Relaxed structures: GeSi3O8

Biaxial strain was applied to GeSi3O8 in the (001) plane. Positive strain is tensile. Indices refer to the conventional cell of the ordered crystal (Cmmm). On the tetragonal axes of the simpler crystal in which Si and Ge aren't told apart, (001) is of the type {001}. The atoms and the rest of the lattice relaxed, so that the only stress is the imposed one.

GeSi3O8 (Cmmm), -0.5% biaxial strain in the (001) plane, relaxed in PBEsol (VASP):
{"group": "Cmmm", "cell": {"a": 5.959, "b": 6.002, "c": 5.489}, "sites": [["Ge", "2a", 0, 0, 0], ["O", "4i", 0, 0.3139, 0], ["O", "4j", 0, 0.3054, 0.5], ["O", "8o", 0.1987, 0, 0.2614], ["Si", "2d", 0, 0, 0.5], ["Si", "4l", 0, 0.5, 0.2542]]}

GeSi3O8 (Cmmm), +0.5% biaxial strain in the (001) plane, relaxed in PBEsol (VASP):
{"group": "Cmmm", "cell": {"a": 6.019, "b": 6.062, "c": 5.459}, "sites": [["Ge", "2a", 0, 0, 0], ["O", "4i", 0, 0.3147, 0], ["O", "4j", 0, 0.3065, 0.5], ["O", "8o", 0.1979, 0, 0.2615], ["Si", "2d", 0, 0, 0.5], ["Si", "4l", 0, 0.5, 0.254]]}

GeSi3O8 (Cmmm), +1% biaxial strain in the (001) plane, relaxed in PBEsol (VASP):
{"group": "Cmmm", "cell": {"a": 6.049, "b": 6.093, "c": 5.445}, "sites": [["Ge", "2a", 0, 0, 0], ["O", "4i", 0, 0.3151, 0], ["O", "4j", 0, 0.3072, 0.5], ["O", "8o", 0.1974, 0, 0.2615], ["Si", "2d", 0, 0, 0.5], ["Si", "4l", 0, 0.5, 0.2539]]}

GeSi3O8 (Cmmm), +1% biaxial strain in the (001) plane, other dimensions held, relaxed in PBEsol (VASP):
{"group": "Cmmm", "cell": {"a": 6.049, "b": 6.093, "c": 5.475}, "sites": [["Ge", "2a", 0, 0, 0], ["O", "4i", 0, 0.3151, 0], ["O", "4j", 0, 0.3072, 0.5], ["O", "8o", 0.1974, 0, 0.2615], ["Si", "2d", 0, 0, 0.5], ["Si", "4l", 0, 0.5, 0.254]]}
